FeAs3O7 (C2221)

This crystal was built from FeBi3O7 (C2221) by replacing Bi by As.

Structure relaxed by PBEsol in the program GPAW. Also run on that structure: LDA+U (VASP; U = 4 eV on Fe d). Relaxed separately: r2SCAN (VASP).

Computing times, on virtual CPUs of a shared Intel Xeon server
Method | k-points | One run
PBEsol (GPAW) | 5×5×5 | 5.8 min on 8 CPUs
LDA+U (VASP) | 5×5×5 | not given
r2SCAN (VASP) | 5×5×5 | not given
rMS-RPBEl (VASP) | 5×5×5 | not given
HSE12 (VASP) | 3×3×3 | not given
HSE06 (VASP) | 3×3×3 | not given
One run is the wall time to compute the 22-atom cell from scratch, at fixed geometry with those k-points, plus any analysis of its bands, orbitals and charges, which differs between methods.

A machine-learned potential finds that this structure, once disturbed, distorts and gains at least 208 meV per atom. The density of states is a broadened average over interpolated bands, and can be 20% or more from the value at the Fermi level itself. Bulk FeAs3O7 was computed with parallel spins. At its relaxed geometry under PBEsol, one antiparallel start ends about 35 meV per magnetic atom lower, so the moment, gap and stability given are not the ground state's.

Orthorhombic, C2221 (No. 20), with a = 7.118 Å, b = 9.678 Å, c = 6.991 Å
O 4b (0, 0.134, 3/4), 4b (0, 0.435, 1/4), 4b (0, 0.171, 1/4), 8c (0.329, 0.140, 0.037), 8c (0.284, 0.115, 0.443)
Fe 4a (0.496, 0, 0)
As 4a (0.936, 0, 0), 8c (0.221, 0.275, 0.297)

Band gap (eV): PBEsol gives 0.00, LDA+U gives 0.00, r2SCAN gives 0.52
Formation energy (eV/atom): PBEsol gives −0.999
Spin moment per atom (μB): PBEsol gives 0.16, LDA+U gives 0.34, r2SCAN gives 0.45
Volume per atom (Å³): PBEsol gives 10.95
Density of states within 0.4 eV of E_F (states/eV per atom): PBEsol gives 0.35, LDA+U gives 0.24

It has no band gap in PBEsol, and the states at the Fermi level are mainly Fe d and O p. The machine-learned potential MACE-MPA-0 has no result, as it relaxes the crystal to another structure. PBEsol+DMFT in the program w2dynamics has no result, as it moved more charge than its fixed density allows.